Monoclinic AuCr2RuO4 from first principles

This crystal was modelled from AuCr2FeO4 (C2/m; itself made from PtCoO2 by substitution) by replacing Fe by Ru.

We optimised the atoms and lattice with plane-wave PBE in our DFT code, keeping the symmetry. We then ran the hybrid HSE06 (our DFT code) on the result. For comparison we relaxed it with the machine-learned potential MACE-MPA-0.

Computing times, on virtual CPUs of a shared Intel Xeon (Granite Rapids) server
Method | k-points | One run
PBE (our DFT code) | 13×8×13 | 1.7 min on 8 CPUs
r2SCAN (VASP) | 13×8×13 | not given
HSE06 (our DFT code) | 7×4×7 | 2.7 min on 16 CPUs
MACE-MPA-0 | n/a | under 1 s on 1 CPU
One run is the wall time to compute the 8-atom cell from scratch, at fixed geometry with those k-points, plus any analysis of its bands, orbitals and charges, which differs between methods.

A machine-learned potential finds that this structure, once disturbed, distorts and gains at least 28 meV per atom. Bulk AuCr2RuO4 was computed with parallel spins. At its relaxed geometry under PBE, the lower of two antiparallel starts ends about 20 meV per magnetic atom lower, so the moment, gap and stability given are not the ground state's.

The crystal is monoclinic (C2/m). Its primitive cell in extended XYZ format, in Å:
8
Lattice="-2.9528 0 0 0 -0.7324 5.1079 1.4764 6.207 0.0248" pbc="T T T"
O 0 3.77 2.272
O 0 2.018 0.276
O -1.476 3.457 4.857
O -1.476 1.704 2.861
Cr -1.476 2.901 1.275
Cr 0 2.574 3.858
Ru 0 0 0
Au -1.476 -0.366 2.554

At 0 K, MACE-MPA-0 finds it unstable, with imaginary vibration in a supercell of 32 atoms (down to 112i cm⁻¹).

Property | Method and value
Formation energy (eV/atom) | PBE gives −1.121
Spin moment per atom (μB) | PBE gives 0.93, HSE06 gives 1.05
Volume per atom (Å³) | PBE gives 11.71, MACE-MPA-0 gives 12.32
Bulk modulus (GPa) | MACE-MPA-0 gives 164

It has no band gap in PBE, and the states at the Fermi level are mainly Ru d.